La4Mn3Co5Ge4 (R3m)

This crystal was modelled from LaCo2Ge (R-3m; itself made from LaNi2Si by substitution) by replacing 37.5% of the Co by Mn in an ordered pattern.

LDA: plane-wave DFT, gave the structure
PET-OMat-S: machine-learned potential, relaxed for itself

Computing times, on virtual CPUs of a shared Intel Xeon (Granite Rapids) server
Method | k-points | One run
LDA | 5×5×5 | 1.8 min on 8 CPUs
PET-OMat-S | n/a | under 1 s on 1 CPU
One run is the wall time to compute the 16-atom cell from scratch, at fixed geometry with those k-points, plus any analysis of its bands, orbitals and charges, which differs between methods.

The formation energy's elemental references include antiferromagnetic fcc Mn. Bulk La4Mn3Co5Ge4 was computed with parallel spins. At its relaxed geometry under LDA, one antiparallel start ends about 45 meV per magnetic atom higher, and no other order was tried.

The crystal is trigonal (R3m). Its primitive cell in extended XYZ format, in Å:
16
Lattice="4.0846 -2.3583 4.8679 -4.0846 -2.3583 4.8679 0 -4.7165 -4.8679" pbc="T T T"
Mn 0 -4.762 -2.221
Mn -2.003 -3.515 2.647
Mn 2.003 -3.515 2.647
Co 0 -7.075 2.911
Co -2.091 -5.867 2.147
Co 0 -2.358 2.273
Co 0 -4.773 7.014
Co 2.091 -5.867 2.147
Ge -1.972 -8.213 2.441
Ge 0 -4.798 2.441
Ge 0 -7.075 7.252
Ge 1.972 -8.213 2.441
La 0 -4.707 9.683
La 2.034 -5.9 4.815
La -2.034 -5.9 4.815
La 0 -7.075 0.094

Formation energy (eV/atom): LDA gives −0.320, PET-OMat-S gives −0.323
Spin moment per atom (μB): LDA gives 0.38
Volume per atom (Å³): LDA gives 17.58, PET-OMat-S gives 19.05
Bulk modulus (GPa): PET-OMat-S gives 76

It has no band gap in LDA, and the states at the Fermi level are mainly Co d and Mn d. r2SCAN in a DFT program has no result, as it didn't converge within the allowed steps.

At 0 K, PET-OMat-S finds no imaginary vibration at the zone centre. Its LDA energy of mixing from LaCo2Ge and LaMn2Ge in the R-3m structure is +20 meV/atom.